Relaxed structures: CsRbBi2S4

In CsRbBi2S4, every Cs atom was replaced by Na, K, Ag or Tl. Each began in the structure of CsRbBi2S4, and the atoms and the lattice relaxed within its symmetry.

CsRbBi2S4 (C2), relaxed in AM05 (SIESTA):
{"group": "C2", "cell": {"a": 9.197, "b": 9.964, "c": 7.25, "beta": 121.12}, "sites": [["Bi", "2a", 0, 0.5653, 0], ["Bi", "2b", 0, 0.718, 0.5], ["Cs", "2a", 0, 0.0029, 0], ["Rb", "2b", 0, 0.2819, 0.5], ["S", "4c", 0.2017, 0.5579, 0.4588], ["S", "4c", 0.2022, 0.7257, 0.961]]}

NaRbBi2S4 (C2), relaxed in PBEsol (our DFT code):
{"group": "C2", "cell": {"a": 8.576, "b": 8.699, "c": 7.101, "beta": 122.41}, "sites": [["Bi", "2a", 0, 0.5498, 0], ["Bi", "2b", 0, 0.7363, 0.5], ["Na", "2a", 0, 0.0113, 0], ["Rb", "2b", 0, 0.2687, 0.5], ["S", "4c", 0.2153, 0.7414, 0.9686], ["S", "4c", 0.2155, 0.5433, 0.4749]]}

NaRbBi2S4 (C2), relaxed in AM05 (SIESTA):
{"group": "C2", "cell": {"a": 8.631, "b": 8.833, "c": 7.18, "beta": 122.45}, "sites": [["Bi", "2a", 0, 0.5504, 0], ["Bi", "2b", 0, 0.7354, 0.5], ["Na", "2a", 0, 0.0098, 0], ["Rb", "2b", 0, 0.2714, 0.5], ["S", "4c", 0.2168, 0.5433, 0.4734], ["S", "4c", 0.2168, 0.7409, 0.9675]]}

KRbBi2S4 (C2), relaxed in PBEsol (our DFT code):
{"group": "C2", "cell": {"a": 8.813, "b": 9.125, "c": 7.134, "beta": 121.72}, "sites": [["Bi", "2a", 0, 0.5561, 0], ["Bi", "2b", 0, 0.7285, 0.5], ["K", "2a", 0, 0.0091, 0], ["Rb", "2b", 0, 0.2735, 0.5], ["S", "4c", 0.2088, 0.7341, 0.9656], ["S", "4c", 0.2089, 0.55, 0.4676]]}

KRbBi2S4 (C2), relaxed in r2SCAN (our DFT code):
{"group": "C2", "cell": {"a": 8.95, "b": 9.346, "c": 7.188, "beta": 121.83}, "sites": [["Bi", "2a", 0, 0.5582, 0], ["Bi", "2b", 0, 0.7263, 0.5], ["K", "2a", 0, 0.0083, 0], ["Rb", "2b", 0, 0.2744, 0.5], ["S", "4c", 0.2056, 0.7309, 0.9665], ["S", "4c", 0.2065, 0.5532, 0.4693]]}

KRbBi2S4 (C2), relaxed in AM05 (SIESTA):
{"group": "C2", "cell": {"a": 8.883, "b": 9.311, "c": 7.212, "beta": 121.79}, "sites": [["Bi", "2a", 0, 0.5572, 0], ["Bi", "2b", 0, 0.7272, 0.5], ["K", "2a", 0, 0.0056, 0], ["Rb", "2b", 0, 0.2773, 0.5], ["S", "4c", 0.21, 0.7328, 0.9645], ["S", "4c", 0.2101, 0.5512, 0.4665]]}

AgRbBi2S4 (C2), relaxed in PBEsol (our DFT code):
{"group": "C2", "cell": {"a": 8.325, "b": 9.26, "c": 7.052, "beta": 122.0}, "sites": [["Ag", "2a", 0, 0.1239, 0], ["Bi", "2a", 0, 0.524, 0], ["Bi", "2b", 0, 0.716, 0.5], ["Rb", "2b", 0, 0.2746, 0.5], ["S", "4c", 0.2181, 0.7103, 0.9708], ["S", "4c", 0.2225, 0.5382, 0.4732]]}

AgRbBi2S4 (C2), relaxed in r2SCAN (our DFT code):
{"group": "C2", "cell": {"a": 8.398, "b": 9.637, "c": 7.095, "beta": 121.79}, "sites": [["Ag", "2a", 0, 0.1169, 0], ["Bi", "2a", 0, 0.5308, 0], ["Bi", "2b", 0, 0.7117, 0.5], ["Rb", "2b", 0, 0.2781, 0.5], ["S", "4c", 0.2169, 0.7065, 0.9707], ["S", "4c", 0.2205, 0.5424, 0.4734]]}

AgRbBi2S4 (C2), relaxed in AM05 (SIESTA):
{"group": "C2", "cell": {"a": 8.393, "b": 9.409, "c": 7.093, "beta": 122.84}, "sites": [["Ag", "2a", 0, 0.1092, 0], ["Bi", "2a", 0, 0.5251, 0], ["Bi", "2b", 0, 0.7189, 0.5], ["Rb", "2b", 0, 0.2814, 0.5], ["S", "4c", 0.2218, 0.7079, 0.9731], ["S", "4c", 0.2281, 0.5425, 0.4809]]}

TlRbBi2S4 (C2), relaxed in PBEsol (our DFT code):
{"group": "C2", "cell": {"a": 8.929, "b": 8.791, "c": 7.158, "beta": 122.38}, "sites": [["Bi", "2a", 0, 0.5536, 0], ["Bi", "2b", 0, 0.7323, 0.5], ["Rb", "2b", 0, 0.2626, 0.5], ["S", "4c", 0.2064, 0.545, 0.4689], ["S", "4c", 0.2072, 0.7392, 0.9662], ["Tl", "2a", 0, 0.0186, 0]]}

TlRbBi2S4 (C2), relaxed in r2SCAN (our DFT code):
{"group": "C2", "cell": {"a": 9.121, "b": 9.06, "c": 7.202, "beta": 122.02}, "sites": [["Bi", "2a", 0, 0.556, 0], ["Bi", "2b", 0, 0.7296, 0.5], ["Rb", "2b", 0, 0.2636, 0.5], ["S", "4c", 0.2016, 0.5499, 0.4681], ["S", "4c", 0.2018, 0.7349, 0.9662], ["Tl", "2a", 0, 0.0166, 0]]}

TlRbBi2S4 (C2), relaxed in AM05 (SIESTA):
{"group": "C2", "cell": {"a": 8.926, "b": 9.065, "c": 7.241, "beta": 122.58}, "sites": [["Bi", "2a", 0, 0.5556, 0], ["Bi", "2b", 0, 0.7295, 0.5], ["Rb", "2b", 0, 0.2702, 0.5], ["S", "4c", 0.2097, 0.5466, 0.4683], ["S", "4c", 0.2103, 0.7368, 0.9655], ["Tl", "2a", 0, 0.0134, 0]]}

TlRbBi2S4 (C2), held on the lattice of CsRbBi2S4, relaxed in HSE06 (our DFT code):
{"group": "C2", "cell": {"a": 9.268, "b": 10.267, "c": 7.198, "beta": 120.68}, "sites": [["Bi", "2a", 0, 0.5699, 0], ["Bi", "2b", 0, 0.7132, 0.5], ["Rb", "2b", 0, 0.2791, 0.5], ["S", "4c", 0.1973, 0.723, 0.9627], ["S", "4c", 0.1975, 0.5593, 0.4645], ["Tl", "2a", 0, 0.0088, 0]]}

TlRbBi2S4 (C2), held on the lattice of CsRbBi2S4, relaxed in PBEsol (our DFT code):
{"group": "C2", "cell": {"a": 9.141, "b": 9.849, "c": 7.154, "beta": 120.81}, "sites": [["Bi", "2a", 0, 0.5671, 0], ["Bi", "2b", 0, 0.7175, 0.5], ["Rb", "2b", 0, 0.2765, 0.5], ["S", "4c", 0.202, 0.7283, 0.9634], ["S", "4c", 0.2022, 0.5551, 0.466], ["Tl", "2a", 0, 0.0074, 0]]}

TlRbBi2S4 (C2), held on the lattice of CsRbBi2S4, relaxed in r2SCAN (our DFT code):
{"group": "C2", "cell": {"a": 9.259, "b": 10.059, "c": 7.201, "beta": 120.5}, "sites": [["Bi", "2a", 0, 0.5679, 0], ["Bi", "2b", 0, 0.7168, 0.5], ["Rb", "2b", 0, 0.2769, 0.5], ["S", "4c", 0.1985, 0.7264, 0.9632], ["S", "4c", 0.1989, 0.5578, 0.4652], ["Tl", "2a", 0, 0.0054, 0]]}

TlRbBi2S4 (C2), held on the lattice of CsRbBi2S4, relaxed in AM05 (SIESTA):
{"group": "C2", "cell": {"a": 9.197, "b": 9.965, "c": 7.249, "beta": 121.13}, "sites": [["Bi", "2a", 0, 0.5673, 0], ["Bi", "2b", 0, 0.7168, 0.5], ["Rb", "2b", 0, 0.2781, 0.5], ["S", "4c", 0.2035, 0.5547, 0.4649], ["S", "4c", 0.2037, 0.7281, 0.9624], ["Tl", "2a", 0, 0.0077, 0]]}
